Crystal record: Ca4YSe5 (I4/m)

The starting structure is a calculated one from the Alexandria database (agm006087935).

How was it computed?
The geometry is from r2SCAN (our DFT code, 500 eV cutoff) under symmetry constraints. Values from PBEsol (our DFT code) and the machine-learned potential SevenNet-0 follow a separate relaxation.

Computing times, on virtual CPUs of a shared Intel Xeon server
Method | k-points | One run
r2SCAN (our DFT code) | 6×6×6 | 1.7 min on 1 CPU
r2SCAN (VASP) | 6×6×6 | not given
PBEsol (our DFT code) | 6×6×6 | 74 s on 1 CPU
r2SCAN+rVV10 (our DFT code) | 6×6×6 | 78 s on 1 CPU
TASK (VASP) | 6×6×6 | not given
HSE06 (our DFT code) | 6×6×6 | 2 min on 8 CPUs
SevenNet-0 | n/a | under 1 s on 1 CPU
One run is the wall time to compute the 10-atom cell from scratch, at fixed geometry with those k-points, plus any analysis of its bands, orbitals and charges, which differs between methods.

The density of states is a broadened average over interpolated bands, and can be 20% or more from the value at the Fermi level itself.

Where are the atoms?
The crystal is tetragonal (I4/m). Its primitive cell in POSCAR format:
Ca4YSe5
1.0
-4.6517 4.6517 2.9383
4.6517 -4.6517 2.9383
4.6517 4.6517 -2.9383
Ca Se Y
4 5 1
Direct
0.1996 0.4014 0.601
0.8004 0.5986 0.399
0.5986 0.1996 0.7982
0.4014 0.8004 0.2018
0.5 0.5 0
0.0987 0.7043 0.8031
0.9013 0.2957 0.1969
0.2957 0.0987 0.3944
0.7043 0.9013 0.6056
0 0 0

What does the calculation predict?
Formation energy (eV/atom): r2SCAN gives −2.249, PBEsol gives −2.002, SevenNet-0 gives −2.009
Volume per atom (Å³): r2SCAN gives 25.43, PBEsol gives 24.54, SevenNet-0 gives 26.13
Bulk modulus (GPa): PBEsol gives 59, SevenNet-0 gives 53
Density of states at E_F (states/eV per atom): r2SCAN gives 0.24, PBEsol gives 0.23
Shear modulus (GPa): PBEsol gives 38, SevenNet-0 gives 26
Debye temperature from elasticity (K): PBEsol gives 336, SevenNet-0 gives 285
Highest phonon at Γ (cm⁻¹): PBEsol gives 212, SevenNet-0 gives 169

It has no band gap in r2SCAN, and the states at the Fermi level are mainly Y d and Ca d. It has none in HSE06 either.

What is known of its stability?
At 0 K, PBEsol finds no imaginary vibration at the zone centre.